Relaxed structures: ScTlSe2

In ScTlSe2, every Sc atom was replaced by Ga, Er, Lu or Bi. Each began in the structure of ScTlSe2, and the atoms and the lattice relaxed within its symmetry.

ScTlSe2 (R-3m), relaxed in RPBE (SIESTA):
{"group": "R-3m", "cell": {"a": 4.056, "c": 23.737}, "sites": [["Sc", "3a", 0, 0, 0], ["Se", "6c", 0, 0, 0.2698], ["Tl", "3b", 0, 0, 0.5]]}

GaTlSe2 (R-3m), relaxed in PBEsol (our DFT code):
{"group": "R-3m", "cell": {"a": 3.807, "c": 22.513}, "sites": [["Ga", "3a", 0, 0, 0], ["Se", "6c", 0, 0, 0.2703], ["Tl", "3b", 0, 0, 0.5]]}

BiTlSe2 (R-3m), relaxed in RPBE (SIESTA):
{"group": "R-3m", "cell": {"a": 4.407, "c": 23.584}, "sites": [["Bi", "3a", 0, 0, 0], ["Se", "6c", 0, 0, 0.2627], ["Tl", "3b", 0, 0, 0.5]]}

LuTlSe2 (R-3m), held on the lattice of ScTlSe2, relaxed in PBEsol (our DFT code):
{"group": "R-3m", "cell": {"a": 3.898, "c": 22.757}, "sites": [["Lu", "3a", 0, 0, 0], ["Se", "6c", 0, 0, 0.2637], ["Tl", "3b", 0, 0, 0.5]]}
